Relaxed structures: Pt3Fe

Biaxial strain was applied to Pt3Fe in the (001) plane. Positive strain is tensile. Indices refer to the conventional cell of the ordered crystal (Cmmm). On the cubic axes of the simpler crystal in which Fe and Pt aren't told apart, (001) is of the type {110}. The atoms and the rest of the lattice relaxed, so that the only stress is the imposed one.

Pt3Fe (Cmmm), spin-polarized, relaxed in PBEsol (VASP):
{"group": "Cmmm", "cell": {"a": 5.432, "b": 7.706, "c": 2.742}, "sites": [["Fe", "2d", 0, 0, 0.5], ["Pt", "2c", 0, 0.5, 0.5], ["Pt", "4e", 0.25, 0.25, 0]]}

Pt3Fe (Cmmm), +1.5% biaxial strain in the (001) plane, spin-polarized, relaxed in PBEsol (VASP):
{"group": "Cmmm", "cell": {"a": 5.514, "b": 7.822, "c": 2.711}, "sites": [["Fe", "2d", 0, 0, 0.5], ["Pt", "2c", 0, 0.5, 0.5], ["Pt", "4e", 0.25, 0.25, 0]]}

Pt3Fe (Cmmm), +3% biaxial strain in the (001) plane, spin-polarized, relaxed in PBEsol (VASP):
{"group": "Cmmm", "cell": {"a": 5.595, "b": 7.937, "c": 2.686}, "sites": [["Fe", "2d", 0, 0, 0.5], ["Pt", "2c", 0, 0.5, 0.5], ["Pt", "4e", 0.25, 0.25, 0]]}

Pt3Fe (Cmmm), +4.5% biaxial strain in the (001) plane, spin-polarized, relaxed in PBEsol (VASP):
{"group": "Cmmm", "cell": {"a": 5.677, "b": 8.053, "c": 2.665}, "sites": [["Fe", "2d", 0, 0, 0.5], ["Pt", "2c", 0, 0.5, 0.5], ["Pt", "4e", 0.25, 0.25, 0]]}

Pt3Fe (Cmmm), +4.5% biaxial strain in the (001) plane, other dimensions held, spin-polarized, relaxed in PBEsol (VASP):
{"group": "Cmmm", "cell": {"a": 5.677, "b": 8.053, "c": 2.742}, "sites": [["Fe", "2d", 0, 0, 0.5], ["Pt", "2c", 0, 0.5, 0.5], ["Pt", "4e", 0.25, 0.25, 0]]}
